Crystal record: AcMnOSe2 (P4/nmm)

The starting structure is a calculated one from the Alexandria database (agm004989864).

r2SCAN: meta-GGA DFT (VASP), gave the structure
PBEsol: plane-wave DFT (VASP), relaxed for itself
MACE-MPA-0: machine-learned potential, relaxed for itself

Computing times, on virtual CPUs of a shared Intel Xeon server
Method | k-points | One run
r2SCAN (VASP) | 8×8×2 | 4.2 min on 16 CPUs
PBEsol (VASP) | 8×8×2 | 3.4 min on 8 CPUs
HSE03 (VASP) | 4×4×1 | 12 min on 16 CPUs
HSE06 (VASP) | 4×4×1 | 13 min on 16 CPUs
MACE-MPA-0 | n/a | under 1 s on 1 CPU
One run is the wall time to compute the 10-atom cell from scratch, at fixed geometry with those k-points, plus any analysis of its bands, orbitals and charges, which differs between methods.

A machine-learned potential finds that this structure, once disturbed, distorts and gains at least 331 meV per atom. The formation energy's elemental references include antiferromagnetic fcc Mn. The density of states is a broadened average over interpolated bands, and can be 20% or more from the value at the Fermi level itself. The spins were started parallel, and another order may lie lower.

The crystal is tetragonal (P4/nmm). Its primitive cell in POSCAR format:
AcMnOSe2
1.0
4.0866 0 0
0 4.0866 0
0 0 13.4775
O Mn Se Ac
2 2 4 2
Direct
0 0 0
0.5 0.5 0
0.5 0 0.4021
0 0.5 0.5979
0.5 0 0.2255
0 0.5 0.7745
0.5 0 0.5868
0 0.5 0.4132
0.5 0 0.9
0 0.5 0.1

Property | r2SCAN | PBEsol | MACE-MPA-0
Formation energy (eV/atom) | −2.024 | −1.666 | n/a
Spin moment per atom (μB) | 0.80 | 0.80 | n/a
Volume per atom (Å³) | 22.51 | 21.39 | 22.56
Density of states at E_F (states/eV per atom) | 0.30 | 0.26 | n/a

It has no band gap in r2SCAN, and the states at the Fermi level are mainly Se p and Mn d.

At 0 K, MACE-MPA-0 finds it unstable, with imaginary vibration at the zone centre (down to 43i cm⁻¹).